Sr2ZnMnAs3 (C2/m)

The starting structure is that of Sr2Zn2As3 (C2/m), with the Zn on one of its sites replaced by Mn.

Method
VASP relaxed the atoms and the lattice in PBE, with PBE PAW potentials (Mn_pv, Zn, As, Sr_sv), a 520 eV cutoff, Gaussian smearing of 0.1 eV and 6×6×6 k-points along the computed cell's own vectors. The spins are collinear and spin–orbit coupling is left out, so no moment has an orbital part. An atom's moment is the part within a sphere round it, so the atoms' moments needn't add up to the cell's. In a test, such moments on V to Ni lay typically 0.2 to 0.4 μB from measured ordered moments. In a test, a search of spin orders like the one below ended with antiparallel spins for three in four known antiferromagnets, and with parallel ones for seven in eight ferromagnets.

Computing times, on virtual CPUs of a shared Intel Xeon server
Method | k-points | Work | Runs | Total CPU time
PBE (VASP) | 6×6×6 | 1 cell of 14 atoms, relaxed | 8 | 14 h
A total includes any relaxation, mostly from another method's geometry, and further runs for band edges, spin states, other properties or references, whose cells and meshes can differ.

The PBE formation energy is against the pure elements, each relaxed by the same method, and has no fitted corrections. In a test on known compounds, such values lay typically 0.05 eV per atom from measured enthalpies, and over 0.18 in one case of ten. It doesn't show whether the crystal is stable against other compounds.

Results
Property | Method and value
Net spin moment of the 14-atom cell | PBE gives 8.00 μB
Formation energy | PBE gives −0.726 eV/atom
Volume | PBE gives 24.68 Å³ per atom

In PBE the state given has parallel spins, and no gap or one of under 0.1 eV. Its spins started with sizes of 4 μB on Mn. The crystal was first relaxed from a start with parallel spins, and two other patterns of signs were then tried at that geometry. The first state is the one given. The nearest other had antiparallel spins that cancel, and lay 40 meV per atom of Mn above it. An order that wasn't tried may lie lower. The relaxation kept the symmetry of the atoms and their starting spins. Any distortions of under 0.02 Å were then averaged out.

Structure
The crystal is monoclinic, C2/m (No. 12), with a = 16.261 Å, b = 4.223 Å, c = 12.165 Å, β = 124.2°. These and the sites are of the conventional cell, and the computed one has 14 atoms.

Element | Site | Position | Spin moment in PBE (μB)
Mn | 4i | 0.0358, 0, 0.3138 | 3.67
Zn | 4i | 0.4140, 0, 0.3450 | 0.02
As | 4i | 0.0753, 0, 0.1461 | −0.10
As | 4i | 0.1524, 0, 0.7995 | 0.01
As | 4i | 0.3958, 0, 0.5430 | −0.03
Sr | 4i | 0.2643, 0, 0.6581 | 0.01
Sr | 4i | 0.3922, 0, 0.0386 | 0.02